Relaxed structures: Nb2W2S7Se

One point defect at a time was put into Nb2W2S7Se: S vacancy (site 4 of 7); W-on-Nb antisite (next to 6 S); Nb interstitial. The perfect cell has 36 atoms. Its lattice was held, and the atoms relaxed.

A neutral S vacancy (site 4 of 7) in Nb2W2S7Se (P3m1), 36-atom cell, relaxed in PBE+D3(BJ) (VASP):
{"group": "P31m", "cell": {"a": 5.605, "c": 24.207}, "sites": [["Nb", "1a", 0, 0, 0.8782], ["Nb", "2b", "1/3", "2/3", 0.8784], ["Nb", "3c", 0, 0.6667, 0.6197], ["S", "1a", 0, 0, 0.0637], ["S", "1a", 0, 0, 0.5549], ["S", "2b", "1/3", "2/3", 0.062], ["S", "2b", "1/3", "2/3", 0.1894], ["S", "2b", "1/3", "2/3", 0.555], ["S", "3c", 0, 0.6665, 0.8128], ["S", "3c", 0, 0.6667, 0.437], ["S", "3c", 0, 0.667, 0.3093], ["S", "3c", 0, 0.6671, 0.9439], ["Se", "1a", 0, 0, 0.6929], ["Se", "2b", "1/3", "2/3", 0.6929], ["W", "1a", 0, 0, 0.3732], ["W", "2b", "1/3", "2/3", 0.3732], ["W", "3c", 0, 0.6683, 0.1259]]}

A neutral W-on-Nb antisite (next to 6 S) in Nb2W2S7Se (P3m1), 36-atom cell, relaxed in PBE+D3(BJ) (VASP):
{"group": "P31m", "cell": {"a": 5.605, "c": 24.207}, "sites": [["Nb", "2b", "1/3", "2/3", 0.8782], ["Nb", "3c", 0, 0.6667, 0.62], ["S", "1a", 0, 0, 0.0617], ["S", "1a", 0, 0, 0.1893], ["S", "1a", 0, 0, 0.5553], ["S", "2b", "1/3", "2/3", 0.0616], ["S", "2b", "1/3", "2/3", 0.1893], ["S", "2b", "1/3", "2/3", 0.5553], ["S", "3c", 0, 0.6667, 0.3097], ["S", "3c", 0, 0.6667, 0.4373], ["S", "3c", 0, 0.6732, 0.943], ["S", "3c", 0, 0.6732, 0.8134], ["Se", "1a", 0, 0, 0.6932], ["Se", "2b", "1/3", "2/3", 0.6933], ["W", "1a", 0, 0, 0.3735], ["W", "1a", 0, 0, 0.8782], ["W", "2b", "1/3", "2/3", 0.3735], ["W", "3c", 0, 0.6667, 0.1255]]}

A neutral Nb interstitial in Nb2W2S7Se (P3m1), 36-atom cell, relaxed in PBE+D3(BJ) (VASP):
{"group": "P31m", "cell": {"a": 5.605, "c": 24.207}, "sites": [["Nb", "1a", 0, 0, 0.2529], ["Nb", "1a", 0, 0, 0.6192], ["Nb", "2b", "1/3", "2/3", 0.6193], ["Nb", "3c", 0, 0.3333, 0.8783], ["S", "1a", 0, 0, 0.813], ["S", "1a", 0, 0, 0.9441], ["S", "2b", "1/3", "2/3", 0.813], ["S", "2b", "1/3", "2/3", 0.9441], ["S", "3c", 0, 0.3316, 0.0597], ["S", "3c", 0, 0.3334, 0.5545], ["S", "3c", 0, 0.3374, 0.1885], ["S", "3c", 0, 0.6626, 0.3173], ["S", "3c", 0, 0.668, 0.446], ["Se", "3c", 0, 0.3333, 0.6924], ["W", "1a", 0, 0, 0.1238], ["W", "1a", 0, 0, 0.3821], ["W", "2b", "1/3", "2/3", 0.1238], ["W", "2b", "1/3", "2/3", 0.3821]]}
